Crystal record: GePb5C2 (Pm)

This crystal was modelled from GeSi5C2 (Pm; itself made from Si by substitution) by replacing Si by Pb.

VASP relaxed the cell in PBEsol, with PBE PAW potentials (C, Ge_d, Pb_d), a 520 eV cutoff, Gaussian smearing of 0.1 eV.

Computing times, on virtual CPUs of a shared AMD EPYC server
Method | k-points | One run
PBEsol (VASP) | 6×9×4 | not given
r2SCAN (GPAW) | 6×9×4 | 7.6 min on 8 CPUs
HSE06 (VASP) | 6×10×4 | not given
One run is the wall time to compute the 8-atom cell from scratch, at fixed geometry with those k-points, plus any analysis of its bands, orbitals and charges, which differs between methods. HSE06 (VASP) takes its exact exchange from every second k-point along each axis.

An atom moved by 1.5 Å as the cell relaxed, so its bonds may not be those that it was built with. The cell's proportions changed by 85% as it relaxed. A machine-learned potential finds that this structure, once disturbed, distorts and gains at least 34 meV per atom. The formation energy's elemental references include diamond-cubic C. The density of states is a broadened average over interpolated bands, and can be 20% or more from the value at the Fermi level itself. A review of the runs doubts the density of states from PBEsol (VASP), r2SCAN (GPAW) and HSE06 (VASP), as the k-mesh, or the interpolation on it, may be too coarse.

The crystal is monoclinic (Pm). Its primitive cell in POSCAR format:
GePb5C2
1.0
8.4341 0 -1.3379
0 3.4065 0
-2.0152 0 7.7452
C Pb Ge
2 5 1
Direct
0.9221 0.5 0.8995
0.9363 0.5 0.7458
0.2618 0 0.2181
0.4598 0 0.6416
0.1589 0 0.7887
0.6315 0 0.0886
0.6815 0.5 0.4674
0.9482 0.5 0.1503

Property | PBEsol
Formation energy (eV/atom) | 0.604
Volume per atom (Å³) | 26.67
Density of states at E_F (states/eV per atom) | 0.41

It has no band gap in PBEsol, and the states at the Fermi level are mainly Pb p. It has none in HSE06 either. The machine-learned potential MACE-MPA-0 has no result, as it relaxes the crystal to another structure.

In PBEsol it is unstable against its elements.